Relaxed structures: VO2

Shear strain was applied to VO2 between [110] and [001]. The strain is the decrease of the right angle between them, in hundredths of a radian. Only the atoms relaxed in the strained cells.

VO2 (P42/mnm), +1.2% shear strain between [110] and [001], spin-polarized, relaxed in r2SCAN (VASP):
{"group": "C2/m", "cell": {"a": 6.427, "b": 6.427, "c": 2.836, "beta": 90.69}, "sites": [["O", "4g", 0, 0.1998, 0], ["O", "4i", 0.1999, 0.5, 0.5021], ["V", "2b", 0, 0.5, 0], ["V", "2c", 0, 0, 0.5]]}

VO2 (P42/mnm), +1.2% shear strain between [110] and [001], spin-polarized, relaxed in PBEsol (VASP):
{"group": "C2/m", "cell": {"a": 6.42, "b": 6.42, "c": 2.807, "beta": 90.69}, "sites": [["O", "4g", 0, 0.2011, 0], ["O", "4i", 0.2012, 0.5, 0.5027], ["V", "2b", 0, 0.5, 0], ["V", "2c", 0, 0, 0.5]]}

VO2 (P42/mnm), +2.4% shear strain between [110] and [001], spin-polarized, relaxed in r2SCAN (VASP):
{"group": "C2/m", "cell": {"a": 6.428, "b": 6.427, "c": 2.836, "beta": 91.38}, "sites": [["O", "4g", 0, 0.1998, 0], ["O", "4i", 0.1998, 0.5, 0.5042], ["V", "2b", 0, 0.5, 0], ["V", "2c", 0, 0, 0.5]]}

VO2 (P42/mnm), +2.4% shear strain between [110] and [001], spin-polarized, relaxed in PBEsol (VASP):
{"group": "C2/m", "cell": {"a": 6.421, "b": 6.42, "c": 2.807, "beta": 91.38}, "sites": [["O", "4g", 0, 0.2012, 0], ["O", "4i", 0.2011, 0.5, 0.5055], ["V", "2b", 0, 0.5, 0], ["V", "2c", 0, 0, 0.5]]}

VO2 (P42/mnm), +3.6% shear strain between [110] and [001], spin-polarized, relaxed in r2SCAN (VASP):
{"group": "C2/m", "cell": {"a": 6.428, "b": 6.427, "c": 2.837, "beta": 92.06}, "sites": [["O", "4g", 0, 0.1998, 0], ["O", "4i", 0.1997, 0.5, 0.5064], ["V", "2b", 0, 0.5, 0], ["V", "2c", 0, 0, 0.5]]}

VO2 (P42/mnm), +3.6% shear strain between [110] and [001], spin-polarized, relaxed in PBEsol (VASP):
{"group": "C2/m", "cell": {"a": 6.421, "b": 6.42, "c": 2.807, "beta": 92.06}, "sites": [["O", "4g", 0, 0.2012, 0], ["O", "4i", 0.2011, 0.5, 0.5083], ["V", "2b", 0, 0.5, 0], ["V", "2c", 0, 0, 0.5]]}
